Hf4ZrC5 (R-3m)

The starting structure is that of HfC (Fm-3m), with 1/5 of the Hf replaced by Zr in one ordered arrangement.

PBEsol: plane-wave DFT (VASP), gave the structure
PET-OMAD-S: machine-learned potential, relaxed for itself

Computing times, on virtual CPUs of a shared server
Method | k-points | One run
PBEsol (VASP) | 11×11×11 | 3.3 min on 2 CPUs
PET-OMAD-S | n/a | under 1 s on 1 CPU
One run is the wall time to compute the 10-atom cell from scratch, at fixed geometry with those k-points, plus any analysis of its bands, orbitals and charges, which differs between methods.

The density of states is a broadened average over interpolated bands, and can be 20% or more from the value at the Fermi level itself. The formation energy's elemental references include diamond-cubic C. The k-mesh alone can make changes of about 3% in the density of states, so its trend here is hardly resolved.

The crystal is trigonal (R-3m). Its primitive cell in POSCAR format:
Hf4ZrC5
1.0
1.633 -2.8284 0
-1.633 -2.8284 0
0 1.8856 -13.3315
C Zr Hf
5 1 4
Direct
0.8997 0.8997 0.6991
0.2993 0.2993 0.8978
0.7007 0.7007 0.1022
0.1003 0.1003 0.3009
0.5 0.5 0.5
0 0 0
0.1999 0.1999 0.5996
0.5996 0.5996 0.7987
0.4004 0.4004 0.2013
0.8001 0.8001 0.4004

At 0 K, PET-OMAD-S finds no imaginary vibration in a supercell of 40 atoms.

Property | Method and value
Formation energy (eV/atom) | PBEsol gives −1.013, PET-OMAD-S gives −0.995
Volume per atom (Å³) | PBEsol gives 12.32, PET-OMAD-S gives 12.34
Bulk modulus (GPa) | PET-OMAD-S gives 224
Density of states at E_F (states/eV per atom) | PBEsol gives 0.15

It has no band gap in PBEsol, and the states at the Fermi level are mainly C p and Hf d.